Crystal record: InGa2PAs2 (Cm)

The starting structure is that of GaAs (F-43m), with 1/3 of the Ga replaced by In and 1/3 of the As replaced by P in one ordered arrangement.

Method
We optimised the atoms and lattice with plane-wave r2SCAN in VASP, keeping the symmetry. We then ran the hybrid HSE06 (VASP) on the result. For comparison we relaxed it with PBEsol (VASP).

Computing times, on virtual CPUs of a shared Intel Xeon server
Method | k-points | One run
r2SCAN (VASP) | 9×9×7 | not given
PBEsol (VASP) | 9×9×7 | not given
MS2 (GPAW) | 9×9×7 | 9.5 min on 4 CPUs
LMBJ (VASP) | 9×9×7 | not given
HSE12 (VASP) | 5×5×4 | not given
HSE06 (VASP) | 8×8×6 | not given
One run is the wall time to compute the 6-atom cell from scratch, at fixed geometry with those k-points, plus any analysis of its bands, orbitals and charges, which differs between methods. HSE06 (VASP) takes its exact exchange from every second k-point along each axis.

The formation energy's elemental references include orthorhombic P. The thermal expansion is from quasi-harmonic theory to first order, for the perfect crystal. Against 74 measured crystals, r2SCAN's mean coefficient was typically 10% off, and one time in ten 30% or more. PBEsol's was no worse, at 9% and 21%. The phonons were computed in supercells, with k-meshes of their own. The learned potential's expansion is only a rough guide: typically 10% off PBEsol's, and at times a third or more.

Structure
The crystal is monoclinic (Cm). Its primitive cell in extended XYZ format, in Å:
6
Lattice="6.7302 -2.0218 0.0006 6.7302 2.0218 0.0006 -2.4469 0 5.2087" pbc="T T T"
P -0.06 0 4.661
Ga 0.088 0 0.001
Ga 7.288 0 3.511
As 6.248 0 1.287
As 9.717 0 3.185
In 3.641 0 1.683

Stability
At 0 K, r2SCAN finds no imaginary vibration at the zone centre.

Properties
Method | Band gap (eV) | Formation energy (eV/atom) | Volume per atom (Å³) | Mean linear thermal expansion coefficient at 300 K (10⁻⁶/K)
r2SCAN | 0.81 | −0.428 | 23.63 | 5.49
HSE06 | 1.23 | n/a | n/a | n/a
PBEsol | 0.33 | −0.280 | 23.47 | 5.12

In r2SCAN the gap is direct; the valence edge is mainly As p; the conduction edge is mainly Ga s and As s.